Relaxed structures: Mg2STe

Films of Mg2STe with (110) faces were cut to different thicknesses. Each has the bulk's composition, and bare surfaces. Indices refer to the conventional cell of the ordered crystal (I-42d). The in-plane lattice was held at the bulk's, and all atoms relaxed.

Mg2STe (I-42d), relaxed in BLYP (VASP):
{"group": "I-42d", "cell": {"a": 6.176, "c": 12.213}, "sites": [["Mg", "8d", 0.2075, 0.25, 0.625], ["S", "4b", 0, 0, 0.5], ["Te", "4a", 0, 0, 0]]}

Mg2STe (I-42d), relaxed in MS1 (VASP):
{"group": "I-42d", "cell": {"a": 6.093, "c": 12.03}, "sites": [["Mg", "8d", 0.206, 0.25, 0.625], ["S", "4b", 0, 0, 0.5], ["Te", "4a", 0, 0, 0]]}

The (110) surface of Mg2STe (I-42d), 4.3 Å film, relaxed in HSE06 (our DFT code):
8
Lattice="7.3749 -0.0039 0 -2.3674 6.9846 0 0 0 15.5173" pbc="T T F"
Te 1.554 6.801 6.259
S -0.981 3.362 6.821
Mg 5.979 1.12 7.486
Mg 1.027 4.425 7.473
Mg 2.211 0.933 8.044
Mg 4.795 4.613 8.031
S -2.164 6.854 8.696
Te 2.737 3.309 9.259

The (110) surface of Mg2STe (I-42d), 4.3 Å film, relaxed in PBEsol (our DFT code):
8
Lattice="7.3495 0.0003 0 -2.3553 6.9619 0 0 0 15.5173" pbc="T T F"
Te 1.631 6.705 6.278
S -0.987 3.385 6.792
Mg 5.896 1.198 7.595
Mg 1.022 4.377 7.552
Mg 4.719 4.679 7.922
Mg 2.199 0.896 7.966
S -2.164 6.866 8.725
Te 2.809 3.224 9.239

The (110) surface of Mg2STe (I-42d), 4.3 Å film, relaxed in r2SCAN (our DFT code):
8
Lattice="7.3815 -0.0099 0 -2.3752 6.989 0 0 0 15.5173" pbc="T T F"
Te 1.55 6.803 6.257
S -0.982 3.362 6.827
Mg 5.981 1.114 7.489
Mg 1.024 4.429 7.479
Mg 2.211 0.935 8.039
Mg 4.794 4.609 8.028
S -2.169 6.856 8.691
Te 2.738 3.308 9.26

The (110) surface of Mg2STe (I-42d), 4.3 Å film, relaxed in MS1 (VASP):
8
Lattice="7.3989 -0.0056 0 -2.3767 7.0068 0 0 0 15.5173" pbc="T T F"
Te 1.538 6.84 6.25
S -0.986 3.369 6.828
Mg 1.032 4.438 7.445
Mg 6.017 1.108 7.452
Mg 2.22 0.935 8.073
Mg 4.829 4.612 8.065
S -2.175 6.872 8.689
Te 2.727 3.337 9.268

The (110) surface of Mg2STe (I-42d), 6.4 Å film, relaxed in HSE06 (our DFT code):
12
Lattice="7.3749 -0.0039 0 -2.3674 6.9846 0 0 0 17.6593" pbc="T T F"
Te 3.674 0.05 6.336
S -1.108 3.418 6.822
Mg 1.023 4.419 6.923
Mg 6.087 1.06 7.135
Te 2.661 3.377 8.83
Mg 5.234 4.395 8.803
S -2.27 6.915 8.83
Mg 2.522 0.614 8.857
Mg 5.955 0.875 10.524
Mg 1.15 4.596 10.736
S 1.415 6.935 10.837
Te 6.138 3.485 11.324

The (110) surface of Mg2STe (I-42d), 6.4 Å film, relaxed in PBEsol (our DFT code):
12
Lattice="7.3495 0.0003 0 -2.3553 6.9619 0 0 0 17.6593" pbc="T T F"
Te 3.649 0.061 6.342
S -1.113 3.419 6.788
Mg 1.028 4.405 6.939
Mg 6.062 1.069 7.147
Te 2.675 3.354 8.83
Mg 5.24 4.382 8.793
S -2.254 6.889 8.83
Mg 2.523 0.594 8.867
Mg 5.925 0.877 10.512
Mg 1.151 4.577 10.72
S 1.399 6.92 10.871
Te 6.106 3.486 11.317

The (110) surface of Mg2STe (I-42d), 6.4 Å film, relaxed in r2SCAN (our DFT code):
12
Lattice="7.3815 -0.0099 0 -2.3752 6.989 0 0 0 17.6593" pbc="T T F"
Te 3.676 0.044 6.324
S -1.114 3.416 6.834
Mg 1.018 4.419 6.92
Mg 6.091 1.048 7.131
Mg 2.523 0.615 8.847
Te 2.657 3.379 8.83
Mg 5.233 4.392 8.812
S -2.277 6.918 8.83
Mg 5.966 0.873 10.528
Mg 1.147 4.598 10.739
S 1.414 6.939 10.826
Te 6.142 3.483 11.335

The (110) surface of Mg2STe (I-42d), 6.4 Å film, relaxed in MS1 (VASP):
12
Lattice="7.3989 -0.0056 0 -2.3767 7.0068 0 0 0 17.6593" pbc="T T F"
Te 3.689 0.051 6.331
S -1.111 3.427 6.822
Mg 1.021 4.431 6.912
Mg 6.114 1.064 7.132
Te 2.665 3.39 8.83
Mg 5.246 4.41 8.798
S -2.278 6.936 8.83
Mg 2.526 0.619 8.861
Mg 5.974 0.868 10.528
Mg 1.153 4.614 10.747
S 1.42 6.955 10.838
Te 6.156 3.491 11.329

The (110) surface of Mg2STe (I-42d), 8.6 Å film, relaxed in HSE06 (our DFT code):
16
Lattice="7.3749 -0.0039 0 -2.3674 6.9846 0 0 0 19.8012" pbc="T T F"
Te 3.697 0.036 6.415
S -1.138 3.439 6.653
Mg 0.981 4.407 7.006
Mg 6.038 1.154 7.3
Mg 5.125 4.465 8.53
Mg 2.502 0.608 8.846
Te 2.606 3.399 8.93
S -2.285 6.925 8.877
Te -1.081 3.401 10.871
S 1.402 6.923 10.925
Mg 6.19 0.606 10.955
Mg 1.437 4.467 11.271
Mg 2.35 1.156 12.501
Mg 4.668 4.405 12.795
S 2.549 3.437 13.148
Te 0.01 0.038 13.386

The (110) surface of Mg2STe (I-42d), 8.6 Å film, relaxed in PBEsol (our DFT code):
16
Lattice="7.3495 0.0003 0 -2.3553 6.9619 0 0 0 19.8012" pbc="T T F"
Te 3.685 0.035 6.42
S -1.14 3.439 6.621
Mg 0.979 4.389 7.055
Mg 5.999 1.178 7.343
Mg 5.108 4.46 8.505
Mg 2.503 0.589 8.846
S -2.267 6.901 8.882
Te 2.613 3.376 8.972
Te -1.062 3.376 10.829
S 1.408 6.901 10.919
Mg 6.177 0.589 10.955
Mg 1.434 4.46 11.296
Mg 2.324 1.178 12.459
Mg 4.654 4.389 12.746
S 2.535 3.439 13.18
Te 0.01 0.035 13.381

The (110) surface of Mg2STe (I-42d), 8.6 Å film, relaxed in r2SCAN (our DFT code):
16
Lattice="7.3815 -0.0099 0 -2.3752 6.989 0 0 0 19.8012" pbc="T T F"
Te 3.699 0.034 6.41
S -1.142 3.441 6.659
Mg 0.979 4.408 6.995
Mg 6.044 1.144 7.293
Mg 5.127 4.461 8.537
Mg 2.504 0.609 8.844
Te 2.604 3.401 8.922
S -2.293 6.93 8.878
Te -1.087 3.406 10.88
S 1.398 6.925 10.924
Mg 6.194 0.604 10.957
Mg 1.436 4.466 11.264
Mg 2.354 1.149 12.508
Mg 4.67 4.403 12.806
S 2.549 3.436 13.142
Te 0.008 0.039 13.391

The (110) surface of Mg2STe (I-42d), 8.6 Å film, relaxed in MS1 (VASP):
16
Lattice="7.3989 -0.0056 0 -2.3767 7.0068 0 0 0 19.8012" pbc="T T F"
Te 3.704 0.04 6.407
S -1.141 3.445 6.654
Mg 0.98 4.419 6.978
Mg 6.067 1.149 7.278
Mg 5.147 4.475 8.534
Mg 2.505 0.615 8.853
Te 2.612 3.415 8.914
S -2.296 6.945 8.869
Mg 6.204 0.612 10.948
Te -1.088 3.418 10.887
S 1.403 6.943 10.932
Mg 1.447 4.478 11.268
Mg 2.368 1.152 12.523
Mg 4.679 4.417 12.823
S 2.558 3.442 13.147
Te 0.005 0.043 13.394

The (110) surface of Mg2STe (I-42d), 10.7 Å film, relaxed in HSE06 (our DFT code):
20
Lattice="7.3749 -0.0039 0 -2.3674 6.9846 0 0 0 21.9432" pbc="T T F"
Te 3.648 0.076 6.445
S -1.149 3.472 6.668
Mg 0.973 4.438 6.981
Mg 6.032 1.165 7.212
Mg 5.145 4.476 8.581
S -2.301 6.948 8.797
Mg 2.478 0.628 8.921
Te 2.618 3.407 8.874
Mg 6.131 0.667 10.788
Te -1.137 3.458 10.972
S 1.391 6.932 10.972
Mg 1.469 4.454 11.155
Mg 2.703 0.941 13.023
S 2.56 3.439 13.146
Te -2.252 6.903 13.069
Mg 4.921 4.163 13.363
Mg 0.967 4.387 14.731
Mg 5.986 1.142 14.963
S -1.153 3.466 15.275
Te 3.601 0.011 15.498

The (110) surface of Mg2STe (I-42d), 10.7 Å film, relaxed in PBEsol (our DFT code):
20
Lattice="7.3495 0.0003 0 -2.3553 6.9619 0 0 0 21.9432" pbc="T T F"
Te 3.622 0.084 6.449
S -1.155 3.474 6.649
Mg 0.972 4.425 7.012
Mg 5.993 1.182 7.242
Mg 5.138 4.467 8.58
S -2.285 6.926 8.799
Mg 2.476 0.61 8.928
Te 2.625 3.383 8.89
Mg 6.117 0.663 10.786
Te -1.129 3.446 10.972
S 1.397 6.906 10.972
Mg 1.474 4.437 11.157
Mg 2.713 0.941 13.015
S 2.554 3.426 13.144
Te -2.221 6.872 13.053
Mg 4.907 4.144 13.363
Mg 0.943 4.387 14.701
Mg 5.966 1.143 14.932
S -1.164 3.462 15.295
Te 3.578 0.024 15.494

The (110) surface of Mg2STe (I-42d), 10.7 Å film, relaxed in r2SCAN (our DFT code):
20
Lattice="7.3815 -0.0099 0 -2.3752 6.989 0 0 0 21.9432" pbc="T T F"
Te 3.65 0.072 6.442
S -1.152 3.472 6.67
Mg 0.971 4.438 6.977
Mg 6.04 1.155 7.204
Mg 5.145 4.471 8.583
S -2.309 6.951 8.796
Mg 2.479 0.628 8.92
Te 2.615 3.409 8.875
Mg 6.135 0.664 10.786
Te -1.14 3.461 10.972
S 1.385 6.934 10.972
Mg 1.465 4.455 11.157
Mg 2.703 0.94 13.024
S 2.56 3.439 13.148
Te -2.263 6.909 13.068
Mg 4.923 4.162 13.361
Mg 0.969 4.387 14.739
Mg 5.992 1.137 14.967
S -1.155 3.468 15.273
Te 3.605 0.009 15.502

The (110) surface of Mg2STe (I-42d), 10.7 Å film, relaxed in BLYP (VASP):
20
Lattice="7.5058 -0.0095 0 -2.4147 7.1068 0 0 0 21.9432" pbc="T T F"
Te 3.726 0.067 6.362
S -1.163 3.516 6.624
Mg 0.977 4.517 6.903
Mg 6.156 1.162 7.132
Mg 5.225 4.542 8.546
Te 2.649 3.479 8.826
S -2.348 7.066 8.761
Mg 2.52 0.655 8.875
Mg 6.236 0.682 10.789
Te -1.163 3.521 10.972
S 1.404 7.054 10.972
Mg 1.483 4.53 11.154
Mg 2.733 0.952 13.068
Te -2.315 7.031 13.118
S 2.606 3.499 13.182
Mg 5.008 4.241 13.397
Mg 1.003 4.452 14.811
Mg 6.086 1.166 15.04
S -1.157 3.523 15.32
Te 3.676 -0.002 15.581

The (110) surface of Mg2STe (I-42d), 10.7 Å film, relaxed in MS1 (VASP):
20
Lattice="7.3989 -0.0056 0 -2.3767 7.0068 0 0 0 21.9432" pbc="T T F"
Te 3.662 0.079 6.434
S -1.149 3.48 6.663
Mg 0.974 4.451 6.958
Mg 6.064 1.165 7.193
Mg 5.163 4.49 8.573
S -2.308 6.97 8.787
Mg 2.484 0.637 8.919
Te 2.623 3.425 8.867
Mg 6.147 0.667 10.781
Te -1.141 3.469 10.972
S 1.392 6.955 10.972
Mg 1.473 4.471 11.163
Mg 2.704 0.944 13.024
Te -2.27 6.925 13.076
S 2.568 3.447 13.156
Mg 4.935 4.172 13.37
Mg 0.974 4.39 14.75
Mg 6.006 1.146 14.985
S -1.154 3.474 15.281
Te 3.61 0.006 15.51
